Relaxed structures: Cu2HgSnS4

In Cu2HgSnS4, one Cu atom in 8 was replaced by Al, Ge or As. All runs used one cell of 32 atoms, in which the atoms and the lattice relaxed.

Cu2HgSnS4 (I-42m), relaxed in r2SCAN+D3(BJ)-ATM:
{"group": "I-42m", "cell": {"a": 5.568, "c": 10.873}, "sites": [["Cu", "4d", 0, 0.5, 0.25], ["Hg", "2a", 0, 0, 0], ["S", "8i", 0.2401, 0.2401, 0.3586], ["Sn", "2b", 0, 0, 0.5]]}

Al substituting for Cu in Cu2HgSnS4 (I-42m), 1 in 8, relaxed in r2SCAN:
{"group": "I-4", "cell": {"a": 7.946, "c": 22.213}, "sites": [["Al", "2b", 0, 0, 0.5], ["Cu", "2a", 0, 0, 0], ["Cu", "2c", 0, 0.5, 0.25], ["Cu", "2d", 0, 0.5, 0.75], ["Cu", "4e", 0, 0, 0.2472], ["Cu", "4f", 0, 0.5, 0.5049], ["Hg", "8g", 0.2319, 0.7475, 0.8701], ["S", "8g", 0.0013, 0.7529, 0.4466], ["S", "8g", 0.0053, 0.2477, 0.9466], ["S", "8g", 0.0067, 0.7523, 0.6984], ["S", "8g", 0.0086, 0.7468, 0.1955], ["Sn", "8g", 0.2459, 0.7467, 0.6258]]}

Al substituting for Cu in Cu2HgSnS4 (I-42m), 1 in 8, relaxed in PBEsol:
{"group": "I-4", "cell": {"a": 7.863, "c": 22.125}, "sites": [["Al", "2b", 0, 0, 0.5], ["Cu", "2a", 0, 0, 0], ["Cu", "2c", 0, 0.5, 0.25], ["Cu", "2d", 0, 0.5, 0.75], ["Cu", "4e", 0, 0, 0.247], ["Cu", "4f", 0, 0.5, 0.5044], ["Hg", "8g", 0.2355, 0.7464, 0.8712], ["S", "8g", 0.0014, 0.7492, 0.4466], ["S", "8g", 0.0026, 0.2476, 0.9473], ["S", "8g", 0.004, 0.7524, 0.6993], ["S", "8g", 0.005, 0.7469, 0.1963], ["Sn", "8g", 0.2447, 0.2538, 0.8736]]}

Al substituting for Cu in Cu2HgSnS4 (I-42m), 1 in 8, relaxed in r2SCAN+D3(BJ)-ATM:
{"group": "I-4", "cell": {"a": 7.909, "c": 22.131}, "sites": [["Al", "2b", 0, 0, 0.5], ["Cu", "2a", 0, 0, 0], ["Cu", "2c", 0, 0.5, 0.25], ["Cu", "2d", 0, 0.5, 0.75], ["Cu", "4e", 0, 0, 0.2469], ["Cu", "4f", 0, 0.5, 0.5043], ["Hg", "8g", 0.232, 0.7471, 0.8701], ["S", "8g", 0.0019, 0.7525, 0.4465], ["S", "8g", 0.0049, 0.2479, 0.9468], ["S", "8g", 0.007, 0.7525, 0.6985], ["S", "8g", 0.0086, 0.7466, 0.1955], ["Sn", "8g", 0.2459, 0.7466, 0.6256]]}

Ge substituting for Cu in Cu2HgSnS4 (I-42m), 1 in 8, relaxed in r2SCAN:
{"group": "I-4", "cell": {"a": 8.006, "c": 22.094}, "sites": [["Cu", "2a", 0, 0, 0], ["Cu", "2c", 0, 0.5, 0.25], ["Cu", "2d", 0, 0.5, 0.75], ["Cu", "4e", 0, 0, 0.252], ["Cu", "4f", 0, 0.5, 0.5038], ["Ge", "2b", 0, 0, 0.5], ["Hg", "8g", 0.2366, 0.7489, 0.8711], ["S", "8g", 0.0069, 0.7523, 0.1986], ["S", "8g", 0.0083, 0.2755, 0.4377], ["S", "8g", 0.0102, 0.2481, 0.9458], ["S", "8g", 0.0113, 0.7491, 0.6962], ["Sn", "8g", 0.243, 0.2444, 0.8718]]}

Ge substituting for Cu in Cu2HgSnS4 (I-42m), 1 in 8, relaxed in PBEsol:
{"group": "I-4", "cell": {"a": 7.916, "c": 22.041}, "sites": [["Cu", "2a", 0, 0, 0], ["Cu", "2c", 0, 0.5, 0.25], ["Cu", "2d", 0, 0.5, 0.75], ["Cu", "4e", 0, 0, 0.252], ["Cu", "4f", 0, 0.5, 0.504], ["Ge", "2b", 0, 0, 0.5], ["Hg", "8g", 0.2383, 0.7486, 0.8717], ["S", "8g", 0.0038, 0.7522, 0.1994], ["S", "8g", 0.0067, 0.2764, 0.4383], ["S", "8g", 0.007, 0.2478, 0.9466], ["S", "8g", 0.0081, 0.749, 0.6971], ["Sn", "8g", 0.2419, 0.2446, 0.8715]]}

Ge substituting for Cu in Cu2HgSnS4 (I-42m), 1 in 8, relaxed in r2SCAN+D3(BJ)-ATM:
{"group": "I-4", "cell": {"a": 7.976, "c": 22.006}, "sites": [["Cu", "2a", 0, 0, 0], ["Cu", "2c", 0, 0.5, 0.25], ["Cu", "2d", 0, 0.5, 0.75], ["Cu", "4e", 0, 0, 0.2522], ["Cu", "4f", 0, 0.5, 0.504], ["Ge", "2b", 0, 0, 0.5], ["Hg", "8g", 0.2361, 0.7491, 0.871], ["S", "8g", 0.0068, 0.7524, 0.1988], ["S", "8g", 0.0077, 0.2765, 0.4374], ["S", "8g", 0.0101, 0.248, 0.9459], ["S", "8g", 0.0112, 0.749, 0.6963], ["Sn", "8g", 0.2429, 0.2443, 0.8718]]}

Ge substituting for Cu in Cu2HgSnS4 (I-42m), 1 in 8, relaxed in HSE06:
{"group": "I-4", "cell": {"a": 8.045, "c": 22.156}, "sites": [["Cu", "2a", 0, 0, 0], ["Cu", "2c", 0, 0.5, 0.25], ["Cu", "2d", 0, 0.5, 0.75], ["Cu", "4e", 0, 0, 0.2525], ["Cu", "4f", 0, 0.5, 0.504], ["Ge", "2b", 0, 0, 0.5], ["Hg", "8g", 0.2379, 0.7503, 0.8709], ["S", "8g", 0.0079, 0.7528, 0.1969], ["S", "8g", 0.0096, 0.2724, 0.4366], ["S", "8g", 0.0112, 0.2481, 0.9435], ["S", "8g", 0.0122, 0.7487, 0.6939], ["Sn", "8g", 0.2434, 0.2442, 0.8718]]}

As substituting for Cu in Cu2HgSnS4 (I-42m), 1 in 8, relaxed in r2SCAN:
32
Lattice="5.5748 -5.6065 0.1801 5.5417 5.5729 -0.0527 0.1102 5.3571 11.189" pbc="T T T"
Sn 8.35 2.702 0.048
S 6.702 -3.776 1.398
S 4.15 4.211 1.49
S 4.224 -1.513 1.645
S 7.118 1.372 1.707
As 2.501 0.059 2.504
Cu 5.517 2.756 2.626
Cu 5.562 -2.73 3.146
Cu 8.385 -0.057 3.054
S 3.863 1.343 3.502
S 9.948 1.171 4.24
S 6.856 -1.234 4.278
S 6.795 3.669 4.33
Sn 5.603 5.326 5.638
Hg 2.449 2.89 5.672
Sn 5.342 0.235 5.927
Hg 8.46 2.527 6.019
S 7.085 6.621 7.131
S 4.333 3.943 7.216
S 10.062 3.899 7.376
S 7.156 1.007 7.541
Cu 5.742 2.571 8.439
Cu 8.546 5.303 8.365
Cu 5.758 8.033 8.408
Cu 2.981 5.253 8.507
S 4.242 1.263 9.644
S 1.618 3.833 9.709
S 7.156 3.978 9.653
S 4.289 6.757 9.694
Hg 5.602 -0.263 11.152
Sn 8.511 2.686 11.223
Hg 5.792 5.425 11.248

As substituting for Cu in Cu2HgSnS4 (I-42m), 1 in 8, relaxed in PBEsol:
32
Lattice="5.5205 -5.5465 0.175 5.4889 5.5149 -0.038 0.1206 5.3186 11.0995" pbc="T T T"
Hg 5.618 0.053 0.079
Sn 8.257 2.674 0.055
S 6.609 -3.71 1.419
S 4.119 4.172 1.524
S 4.185 -1.487 1.667
S 7.027 1.343 1.73
As 2.424 0.037 2.482
Cu 5.449 2.709 2.631
Cu 8.293 -0.058 3.023
Cu 5.492 -2.683 3.153
S 3.837 1.303 3.53
S 9.821 1.178 4.186
S 6.804 -1.226 4.256
S 6.754 3.655 4.265
Hg 2.556 2.781 5.528
Sn 5.558 5.305 5.612
Sn 5.318 0.265 5.879
Hg 8.388 2.528 5.937
S 7.035 6.6 7.105
S 4.291 3.886 7.166
S 9.956 3.88 7.326
S 7.127 1.032 7.495
Cu 8.462 5.277 8.302
Cu 5.7 2.558 8.373
Cu 2.974 5.202 8.442
Cu 5.705 7.978 8.353
S 4.223 1.252 9.544
S 1.586 3.835 9.607
S 7.079 3.964 9.562
S 4.278 6.681 9.595
Hg 5.561 -0.224 11.098
Sn 8.451 2.676 11.131

As substituting for Cu in Cu2HgSnS4 (I-42m), 1 in 8, relaxed in r2SCAN+D3(BJ)-ATM:
32
Lattice="5.5384 -5.5839 0.1911 5.5032 5.5484 -0.0485 0.1243 5.3267 11.1403" pbc="T T T"
Hg 5.625 0.05 0.08
Sn 8.284 2.684 0.062
S 6.642 -3.74 1.397
S 4.132 4.188 1.492
S 4.172 -1.502 1.667
S 7.069 1.348 1.716
As 2.442 0.058 2.499
Cu 5.475 2.728 2.63
Cu 8.336 -0.064 3.052
Cu 5.519 -2.71 3.151
S 3.817 1.33 3.505
S 9.894 1.156 4.232
S 6.807 -1.219 4.275
S 6.774 3.642 4.31
Hg 2.453 2.874 5.629
Sn 5.583 5.299 5.617
Sn 5.305 0.249 5.914
Hg 8.419 2.514 6.006
S 7.06 6.588 7.101
S 4.321 3.91 7.183
S 10.019 3.876 7.354
S 7.131 0.988 7.52
Cu 8.507 5.277 8.334
Cu 5.728 2.556 8.409
Cu 5.739 7.987 8.375
Cu 2.984 5.216 8.476
S 4.232 1.256 9.607
S 7.123 3.962 9.618
S 1.622 3.809 9.669
S 4.281 6.717 9.654
Hg 5.577 -0.266 11.113
Sn 8.474 2.671 11.183

As substituting for Cu in Cu2HgSnS4 (I-42m), 1 in 8, relaxed in HSE06:
32
Lattice="5.6093 -5.6083 0.1718 5.5864 5.5851 -0.0488 0.1107 5.3778 11.268" pbc="T T T"
S 6.791 -3.842 1.38
S 4.163 4.21 1.442
S 4.239 -1.492 1.578
S 7.187 1.418 1.666
As 2.544 -0.003 2.521
Cu 5.568 2.794 2.655
Cu 8.454 -0.074 3.087
Cu 5.634 -2.777 3.18
S 3.877 1.293 3.506
S 6.902 -1.248 4.326
S 10.012 1.17 4.319
S 6.877 3.73 4.381
Hg 2.454 2.923 5.745
Sn 5.643 5.34 5.678
Sn 5.403 0.261 5.943
Hg 8.533 2.54 6.094
S 7.104 6.649 7.141
S 4.353 3.971 7.22
S 10.118 3.959 7.391
S 7.201 1.038 7.569
Cu 8.583 5.327 8.424
Cu 5.78 2.597 8.497
Cu 5.778 8.082 8.454
Cu 3.007 5.286 8.569
S 4.253 1.285 9.752
S 1.627 3.857 9.813
S 7.201 4.003 9.775
S 4.31 6.805 9.813
Hg 5.627 -0.244 11.219
Sn 8.55 2.697 11.305
Hg 5.858 5.496 11.316
Sn 8.523 8.106 11.298
